Relaxed structures: NaCuO

In NaCuO, one Cu atom in 12 was replaced by Co, Ni or Cd. All runs used one cell of 36 atoms, in which the atoms and the lattice relaxed.

Co substituting for Cu in NaCuO (I4/mmm), 1 in 12, spin-polarized, relaxed in PBEsol (VASP):
{"group": "Fmm2", "cell": {"a": 12.291, "b": 14.117, "c": 12.4}, "sites": [["Co", "4a", 0, 0, 0.6906], ["Cu", "4a", 0, 0, 0.9846], ["Cu", "8c", 0, 0.1648, 0.1853], ["Cu", "8c", 0, 0.1668, 0.4808], ["Cu", "8d", 0.1429, 0, 0.8344], ["Cu", "16e", 0.1497, 0.1666, 0.333], ["Na", "8d", 0.16, 0, 0.494], ["Na", "8d", 0.1633, 0, 0.1708], ["Na", "16e", 0.1597, 0.168, 0.6702], ["Na", "16e", 0.1619, 0.1666, 0.9958], ["O", "8d", 0.1438, 0, 0.6855], ["O", "8d", 0.1486, 0, 0.9817], ["O", "16e", 0.1484, 0.167, 0.48], ["O", "16e", 0.1486, 0.1655, 0.1859]]}

Ni substituting for Cu in NaCuO (I4/mmm), 1 in 12, spin-polarized, relaxed in PBEsol (VASP):
{"group": "Fmm2", "cell": {"a": 12.314, "b": 14.102, "c": 12.384}, "sites": [["Cu", "4a", 0, 0, 0.983], ["Cu", "8c", 0, 0.1654, 0.1854], ["Cu", "8c", 0, 0.1668, 0.4816], ["Cu", "8d", 0.1481, 0, 0.8338], ["Cu", "16e", 0.1495, 0.1664, 0.3334], ["Na", "8d", 0.1601, 0, 0.4948], ["Na", "8d", 0.1629, 0, 0.1707], ["Na", "16e", 0.1609, 0.1677, 0.6706], ["Na", "16e", 0.1621, 0.1666, 0.9958], ["Ni", "4a", 0, 0, 0.684], ["O", "8d", 0.1445, 0, 0.6863], ["O", "8d", 0.1481, 0, 0.9811], ["O", "16e", 0.1481, 0.167, 0.4807], ["O", "16e", 0.1482, 0.1659, 0.186]]}

Cd substituting for Cu in NaCuO (I4/mmm), 1 in 12, spin-polarized, relaxed in PBEsol (VASP):
{"group": "Fmm2", "cell": {"a": 12.72, "b": 14.027, "c": 12.352}, "sites": [["Cd", "4a", 0, 0, 0.3666], ["Cu", "4a", 0, 0, 0.0194], ["Cu", "8c", 0, 0.157, 0.5114], ["Cu", "8c", 0, 0.1719, 0.8136], ["Cu", "8d", 0.1497, 0, 0.1663], ["Cu", "16e", 0.1441, 0.1682, 0.6645], ["Na", "8d", 0.1546, 0, 0.8267], ["Na", "8d", 0.1777, 0, 0.5106], ["Na", "16e", 0.161, 0.1679, 0.0031], ["Na", "16e", 0.1706, 0.1656, 0.327], ["O", "8d", 0.1426, 0, 0.0189], ["O", "8d", 0.1631, 0, 0.311], ["O", "16e", 0.1435, 0.1698, 0.8123], ["O", "16e", 0.1453, 0.1652, 0.5173]]}
